Relaxed structures: CuGaC4N4

A uniaxial stress strained CuGaC4N4 along [111]. Positive strain is tensile. The atoms and the rest of the lattice relaxed, so that the only stress is the imposed one.

CuGaC4N4 (P-43m), -0.75% uniaxial strain along [111], relaxed in r2SCAN:
{"group": "R3m", "cell": {"a": 8.245, "c": 9.989}, "sites": [["C", "3a", 0, 0, 0.3064], ["C", "9b", 0.0751, 0.5375, 0.2323], ["Cu", "3a", 0, 0, 0.998], ["Ga", "3a", 0, 0, 0.5018], ["N", "3a", 0, 0, 0.1909], ["N", "9b", 0.2059, 0.4118, 0.602]]}

CuGaC4N4 (P-43m), -0.75% uniaxial strain along [111], relaxed in PBEsol:
{"group": "R3m", "cell": {"a": 8.221, "c": 9.961}, "sites": [["C", "3a", 0, 0, 0.3062], ["C", "9b", 0.0747, 0.5374, 0.2324], ["Cu", "3a", 0, 0, 0.9981], ["Ga", "3a", 0, 0, 0.5018], ["N", "3a", 0, 0, 0.1896], ["N", "9b", 0.2067, 0.4135, 0.6024]]}

CuGaC4N4 (P-43m), +0.75% uniaxial strain along [111], relaxed in r2SCAN:
{"group": "R3m", "cell": {"a": 8.189, "c": 10.14}, "sites": [["C", "3a", 0, 0, 0.6943], ["C", "9b", 0.2039, 0.4078, 0.103], ["Cu", "3a", 0, 0, 0.998], ["Ga", "3a", 0, 0, 0.5018], ["N", "3a", 0, 0, 0.8081], ["N", "9b", 0.0779, 0.539, 0.7296]]}

CuGaC4N4 (P-43m), +0.75% uniaxial strain along [111], relaxed in PBEsol:
{"group": "R3m", "cell": {"a": 8.167, "c": 10.111}, "sites": [["C", "3a", 0, 0, 0.6945], ["C", "9b", 0.2037, 0.4075, 0.1029], ["Cu", "3a", 0, 0, 0.9981], ["Ga", "3a", 0, 0, 0.5018], ["N", "3a", 0, 0, 0.8094], ["N", "9b", 0.0796, 0.5398, 0.7291]]}

CuGaC4N4 (P-43m), +1.5% uniaxial strain along [111], relaxed in r2SCAN:
{"group": "R3m", "cell": {"a": 8.16, "c": 10.215}, "sites": [["C", "3a", 0, 0, 0.6946], ["C", "9b", 0.2037, 0.4074, 0.104], ["Cu", "3a", 0, 0, 0.996], ["Ga", "3a", 0, 0, 0.5035], ["N", "3a", 0, 0, 0.8077], ["N", "9b", 0.0776, 0.5388, 0.7287]]}

CuGaC4N4 (P-43m), +1.5% uniaxial strain along [111], relaxed in PBEsol:
{"group": "R3m", "cell": {"a": 8.138, "c": 10.187}, "sites": [["C", "3a", 0, 0, 0.6949], ["C", "9b", 0.2036, 0.4071, 0.1038], ["Cu", "3a", 0, 0, 0.9962], ["Ga", "3a", 0, 0, 0.5035], ["N", "3a", 0, 0, 0.809], ["N", "9b", 0.0793, 0.5397, 0.7283]]}

CuGaC4N4 (P-43m), +1.5% uniaxial strain along [111], other dimensions held, relaxed in r2SCAN:
{"group": "R3m", "cell": {"a": 8.218, "c": 10.215}, "sites": [["C", "3a", 0, 0, 0.6944], ["C", "9b", 0.2039, 0.4077, 0.1034], ["Cu", "3a", 0, 0, 0.9973], ["Ga", "3a", 0, 0, 0.5024], ["N", "3a", 0, 0, 0.8075], ["N", "9b", 0.0772, 0.5386, 0.7295]]}

CuGaC4N4 (P-43m), +1.5% uniaxial strain along [111], other dimensions held, relaxed in PBEsol:
{"group": "R3m", "cell": {"a": 8.194, "c": 10.187}, "sites": [["C", "3a", 0, 0, 0.6947], ["C", "9b", 0.2037, 0.4073, 0.1032], ["Cu", "3a", 0, 0, 0.9974], ["Ga", "3a", 0, 0, 0.5024], ["N", "3a", 0, 0, 0.8088], ["N", "9b", 0.079, 0.5395, 0.729]]}
